Triclinic Au2CuBiO4 from first principles

This crystal was built from Ag2CuAsO4 (P1) by replacing Ag by Au, then replacing As by Bi.

The geometry is from PBEsol (VASP, 520 eV cutoff). Single-point runs followed with the hybrid HSE06 (VASP), r2SCAN (VASP) and MS1 (VASP).

Computing times, on virtual CPUs of a shared Intel Xeon server
Method | k-points | One run
PBEsol (VASP) | 8×9×9 | 3.9 min on 8 CPUs
r2SCAN (VASP) | 8×9×9 | 11 min on 16 CPUs
MS1 (VASP) | 8×9×9 | 11 min on 16 CPUs
PBE0 (VASP) | 3×4×4 | 20 min on 16 CPUs
HSE06 (VASP) | 5×5×5 | 89 min on 16 CPUs
One run is the wall time to compute the 8-atom cell from scratch, at fixed geometry with those k-points, plus any analysis of its bands, orbitals and charges, which differs between methods. Semilocal runs correct the energies, forces and stresses of PBE0 (VASP) for a coarse k-mesh, and a single run's time leaves them out.

An atom moved by 1.0 Å as the cell relaxed, so its bonds may not be those that it was built with. The cell's proportions changed by 32% as it relaxed. Spin-orbit coupling is left out of the properties listed below, though the crystal holds Bi. MS1 is a meta-GGA “made simple”, with one fitted parameter. MS1 typically makes a semiconductor's gap 0.6 eV too narrow.

Band gap (eV): PBEsol gives 0.10, HSE06 gives 0.97, r2SCAN gives 0.24, MS1 gives 0.32
Formation energy (eV/atom): PBEsol gives −0.349
Volume per atom (Å³): PBEsol gives 15.90

PBE0 typically makes a semiconductor's gap 0.5 eV too wide. The hybrid PBE0 in the program VASP disagrees on the band gap, giving 1.64 eV. The machine-learned potential SevenNet-l3i5 has no result, as it relaxes the parent to another structure.

Triclinic, P1 (No. 1), with a = 4.393 Å, b = 5.761 Å, c = 6.000 Å, α = 111.7°, β = 96.6°, γ = 110.2°
O (0.976, 0.528, 0.814), (0.801, 0.574, 0.228), (0.321, 0.881, 0.594), (0.824, 0.159, 0.360)
Cu (0.962, 0.536, 0.515)
Bi (0.367, 0.770, 0.205)
Au (0.113, 0.133, 0.113), (0.570, 0.236, 0.894)

Cu has 4 O at 1.81 to 1.91 Å; Bi has 5 O at 2.20 to 2.55 Å.